Relaxed structures: In3GaSe4

In a sheet of In3GaSe4, a fraction x of the Se atoms was replaced by S. Every composition used one cell of 16 atoms with 8 of these sites, and the atoms and the in-plane lattice relaxed.

A sheet of In3GaSe4, relaxed in LDA (SIESTA):
16
Lattice="0 -7.8404 0 6.8071 3.9202 0 0 0 18.3051" pbc="T T F"
Se 5.779 -1.96 6.494
Se 5.779 1.96 6.494
Se 2.186 -3.92 6.625
Se 2.186 0 6.625
Ga 1.105 -5.88 7.747
Ga 1.105 -1.96 7.747
In 4.577 -3.92 7.794
In 4.577 0 7.794
In 1.111 -5.88 10.349
In 1.111 -1.96 10.349
In 4.559 -3.92 10.523
In 4.559 0 10.523
Se 2.227 -3.92 11.707
Se 2.227 0 11.707
Se 5.721 -1.96 11.814
Se 5.721 1.96 11.814

A sheet of In3GaSe3S, relaxed in PBEsol (GPAW):
16
Lattice="0 -7.7638 0 6.735 3.8819 0 0 0 18.3078" pbc="T T F"
Se 5.708 -1.941 6.466
Se 2.165 -3.881 6.6
Se 2.165 -0.001 6.6
S 5.716 1.941 6.636
Ga 1.091 -5.823 7.737
Ga 1.069 -1.941 7.739
In 4.542 -3.898 7.787
In 4.542 0.016 7.787
In 1.087 -5.823 10.359
In 1.098 -1.941 10.359
In 4.522 -3.873 10.536
In 4.522 -0.008 10.536
Se 2.204 -3.882 11.731
S 5.657 -1.941 11.658
Se 2.204 0 11.731
Se 5.664 1.941 11.848

A sheet of In3GaSe3S, relaxed in LDA (SIESTA):
16
Lattice="0 -7.7572 0 6.7289 3.8786 0 0 0 18.3078" pbc="T T F"
Se 5.705 -1.939 6.469
Se 2.159 -3.877 6.611
Se 2.159 -0.002 6.611
S 5.72 1.939 6.633
Ga 1.087 -5.818 7.742
Ga 1.056 -1.939 7.746
In 4.541 -3.899 7.796
In 4.541 0.021 7.796
In 1.08 -5.818 10.345
In 1.094 -1.939 10.346
In 4.523 -3.866 10.527
In 4.523 -0.012 10.527
Se 2.202 -3.879 11.724
S 5.654 -1.939 11.663
Se 2.202 0 11.724
Se 5.659 1.939 11.85

A sheet of In6Ga2Se3S5, relaxed in PBEsol (GPAW):
16
Lattice="0 -7.6578 0 6.6307 3.8289 0 0 0 18.2142" pbc="T T F"
Se 2.129 -3.828 6.534
Se 2.129 -0.001 6.534
S 5.622 -1.914 6.57
S 5.622 1.914 6.575
Ga 1.054 -5.743 7.699
Ga 1.055 -1.914 7.703
In 4.48 -3.827 7.752
In 4.48 -0.002 7.752
In 1.091 -5.743 10.324
In 1.085 -1.914 10.328
In 4.44 -3.836 10.501
In 4.44 0.007 10.501
S 2.173 -3.83 11.546
S 2.173 0.001 11.546
S 5.57 1.914 11.657
Se 5.577 -1.914 11.846

A sheet of In6Ga2Se3S5, relaxed in LDA (SIESTA):
16
Lattice="0 -7.6386 0 6.6115 3.8193 0 0 0 18.2142" pbc="T T F"
Se 2.119 -3.819 6.544
Se 2.119 -0.001 6.544
S 5.614 -1.91 6.57
S 5.614 1.91 6.571
Ga 1.041 -5.729 7.704
Ga 1.04 -1.91 7.708
In 4.472 -3.819 7.762
In 4.472 -0.001 7.762
In 1.091 -5.729 10.308
In 1.081 -1.91 10.312
In 4.426 -3.832 10.493
In 4.426 0.013 10.493
S 2.164 -3.821 11.546
S 2.164 0.001 11.546
S 5.558 1.91 11.663
Se 5.562 -1.91 11.843

A sheet of In3GaSeS3, relaxed in PBEsol (GPAW):
16
Lattice="0 -7.6064 0 6.5996 3.8032 0 0 0 18.183" pbc="T T F"
S 5.6 -1.9 6.538
Se 2.124 0 6.5
S 5.6 1.9 6.538
S 2.115 -3.803 6.656
Ga 1.063 -5.681 7.672
In 4.435 -3.803 7.722
Ga 1.063 -1.926 7.672
In 4.457 0 7.73
In 1.077 -5.709 10.298
In 1.077 -1.898 10.298
In 4.427 -3.803 10.474
In 4.422 0 10.478
S 2.16 0 11.532
S 5.547 -1.904 11.641
S 5.547 1.904 11.641
Se 2.157 -3.803 11.73

A sheet of In3GaSeS3, relaxed in LDA (SIESTA):
16
Lattice="0 -7.5803 0 6.5783 3.7902 0 0 0 18.183" pbc="T T F"
S 5.59 -1.892 6.536
Se 2.113 0 6.513
S 5.59 1.892 6.536
S 2.099 -3.79 6.661
Ga 1.051 -5.652 7.677
In 4.422 -3.79 7.73
Ga 1.051 -1.928 7.677
In 4.449 0 7.744
In 1.069 -5.692 10.281
In 1.069 -1.889 10.281
In 4.421 -3.79 10.463
In 4.41 0 10.472
S 2.15 0 11.531
S 5.532 -1.898 11.647
S 5.532 1.898 11.647
Se 2.15 -3.79 11.724

A sheet of In3GaS4, relaxed in LDA (SIESTA):
16
Lattice="0 -7.4879 0 6.5055 3.7439 0 0 0 18.1206" pbc="T T F"
S 5.531 -1.872 6.487
S 5.531 1.872 6.487
S 2.081 -3.744 6.615
S 2.081 0 6.615
Ga 1.055 -5.616 7.645
Ga 1.055 -1.872 7.645
In 4.374 -3.744 7.706
In 4.374 0 7.706
In 1.065 -5.616 10.251
In 1.065 -1.872 10.251
In 4.354 -3.744 10.436
In 4.354 0 10.436
S 2.126 -3.744 11.536
S 2.126 0 11.536
S 5.472 -1.872 11.637
S 5.472 1.872 11.637
